Crystal record: Ti3Pt (P63/mmc)

This crystal was built from Mn3Ga (P63/mmc) by replacing Mn by Ti, then replacing Ga by Pt.

Method
Structure relaxed by r2SCAN in our DFT code. Relaxed separately: the hybrid HSE06 (our DFT code), PBEsol (our DFT code) and the machine-learned potential PET-OMat-S.

Computing times, on virtual CPUs of a shared Intel Xeon server
Method | k-points | One run
r2SCAN (our DFT code) | 8×8×9 | 76 s on 1 CPU
r2SCAN (VASP) | 8×8×9 | not given
PBEsol (our DFT code) | 8×8×9 | 42 s on 1 CPU
TM (VASP) | 8×8×9 | not given
r2SCAN (our DFT code, second run) | 8×8×9 | 38 s on 1 CPU
HSE06 (our DFT code) | 8×8×9 | 55 s on 12 CPUs
HSE12s (our DFT code) | 8×8×9 | 63 s on 12 CPUs
PET-OMat-S | n/a | under 1 s on 1 CPU
One run is the wall time to compute the 8-atom cell from scratch, at fixed geometry with those k-points, plus any analysis of its bands, orbitals and charges, which differs between methods.

A machine-learned potential finds that this structure, once disturbed, distorts and gains at least 48 meV per atom. HSE06 tends to make a metal's bands too wide and its moments too large, so a GGA is often nearer to measurement. The density of states is a broadened average over interpolated bands, and can be 20% or more from the value at the Fermi level itself.

Structure
The crystal is hexagonal (P63/mmc). Its primitive cell in POSCAR format:
Ti3Pt
1.0
5.5709 0 0
-2.7855 4.8246 0
0 0 4.8076
Ti Pt
6 2
Direct
0.8273 0.6546 0.75
0.1727 0.3454 0.25
0.1727 0.8273 0.25
0.8273 0.1727 0.75
0.3454 0.1727 0.75
0.6546 0.8273 0.25
0.3333 0.6667 0.75
0.6667 0.3333 0.25

Properties
Formation energy (eV/atom): r2SCAN gives −0.533, HSE06 gives −0.543, PBEsol gives −0.500, PET-OMat-S gives −0.479
Volume per atom (Å³): r2SCAN gives 16.15, HSE06 gives 16.13, PBEsol gives 15.75, PET-OMat-S gives 16.36
Density of states at E_F (states/eV per atom): r2SCAN gives 1.12, HSE06 gives 0.60, PBEsol gives 1.28
Highest phonon at Γ (cm⁻¹): r2SCAN gives 319, HSE06 gives 340, PBEsol gives 314, PET-OMat-S gives 281

It has no band gap in r2SCAN, and the states at the Fermi level are mainly Ti d. It has none in HSE06 or HSE12s either.

Experiment
A sample of this composition has been made, with a cell that fits Pm-3n (quoted by Biggs et al., 2004).

Stability
At 0 K, r2SCAN finds it unstable, with imaginary vibration at the zone centre (down to 99i cm⁻¹).